Relaxed structures: BaSrTi2O6

In BaSrTi2O6, a fraction x of the Sr atoms was replaced by Pb. Every composition used one cell of 20 atoms with 2 of these sites, and the atoms and the lattice relaxed.

BaPbTi2O6 (Amm2), relaxed in PBE (GPAW):
{"group": "Amm2", "cell": {"a": 7.893, "b": 5.745, "c": 5.856}, "sites": [["Ba", "2a", 0, 0, 0.0028], ["O", "2a", 0, 0, 0.482], ["O", "2b", 0.5, 0, 0.4636], ["O", "8f", 0.2522, 0.2461, 0.7242], ["Pb", "2b", 0.5, 0, 0.0529], ["Ti", "4c", 0.2522, 0, 0.522]]}
